Relaxed structures: Ga3Al3P5As

In Ga3Al3P5As, one Al atom in 6 (next to 2 As and 2 P) was replaced by Zn, Sn or Pb. All runs used one cell of 24 atoms, in which the atoms and the lattice relaxed.

Zn substituting for Al (next to 2 As and 2 P) in Ga3Al3P5As (P1), 1 in 6, relaxed in PBE (VASP):
24
Lattice="2.2897 3.8698 -6.4228 -2.2914 3.8721 6.4236 10.2563 -1.9376 -0.0186" pbc="T T T"
Al 12.461 1.932 -6.397
P 5.714 1.932 -4.021
P 2.295 3.872 -4.011
Ga 7.978 1.933 -3.207
Al 4.571 3.869 -3.223
P 4.586 -0.004 -0.819
P 7.962 1.936 -0.826
As 1.172 1.952 -0.803
P 4.568 3.873 -0.827
As 1.165 5.79 -0.805
P 7.96 5.804 -0.818
Ga 6.827 0.015 -0.025
Al 3.489 1.928 0.023
Ga 6.816 3.852 -0.029
Al 3.48 5.81 0.021
Zn 10.12 1.93 0.05
P 6.835 -0.003 2.376
P 3.432 1.937 2.411
P 0.021 3.872 2.411
P 6.833 3.872 2.375
Ga 9.099 0.018 3.143
Ga 9.099 3.85 3.143
Ga 5.703 1.934 3.205
Al 2.271 3.871 3.21

Sn substituting for Al (next to 2 As and 2 P) in Ga3Al3P5As (P1), 1 in 6, relaxed in PBE (VASP):
24
Lattice="2.2745 3.968 -6.4425 -2.2733 3.9703 6.4443 10.2385 -1.983 0.0017" pbc="T T T"
Al 12.406 1.986 -6.375
P 5.669 1.986 -4.017
P 2.28 3.968 -4.013
P 9.076 3.97 -4.028
Ga 7.954 1.986 -3.242
Al 4.556 3.971 -3.222
As 1.225 1.832 -0.856
As 1.226 6.112 -0.854
P 4.581 -0.002 -0.796
P 7.83 1.986 -0.835
P 4.539 3.974 -0.814
P 7.933 5.948 -0.799
Ga 6.82 -0.024 0.016
Al 3.53 1.975 0.046
Sn 10.234 1.99 0.001
Ga 6.789 3.99 0.005
Al 3.519 5.966 0.041
P 3.408 1.985 2.436
P 6.794 3.967 2.408
P 0.009 3.972 2.54
Ga 9.074 -0.013 3.129
Ga 9.072 3.987 3.127
Ga 5.691 1.983 3.233
Al 2.312 3.97 3.248

Pb substituting for Al (next to 2 As and 2 P) in Ga3Al3P5As (P1), 1 in 6, relaxed in PBE (VASP):
24
Lattice="2.2827 3.9613 -6.4432 -2.3068 3.978 6.4449 10.3465 -2.0162 0.0045" pbc="T T T"
Al 12.478 1.928 -6.311
P 5.705 1.975 -4.021
P 2.262 3.973 -3.955
Ga 7.986 1.981 -3.225
Al 4.576 3.957 -3.21
As 1.324 1.62 -0.879
As 1.259 6.252 -0.863
P 4.667 -0.035 -0.788
P 7.806 2.003 -0.842
P 4.535 3.965 -0.793
P 7.982 5.932 -0.77
Pb 10.397 1.91 -0.179
Ga 6.884 -0.026 0.018
Ga 6.795 3.981 0.023
Al 3.511 5.974 0.037
Al 3.577 1.924 0.054
P 6.884 -0.008 2.429
P 6.853 3.965 2.439
P 3.446 1.972 2.452
P 0.038 3.978 2.466
Ga 9.179 0.021 3.146
Ga 9.17 3.902 3.134
Al 2.31 3.961 3.247
Ga 5.742 1.97 3.25
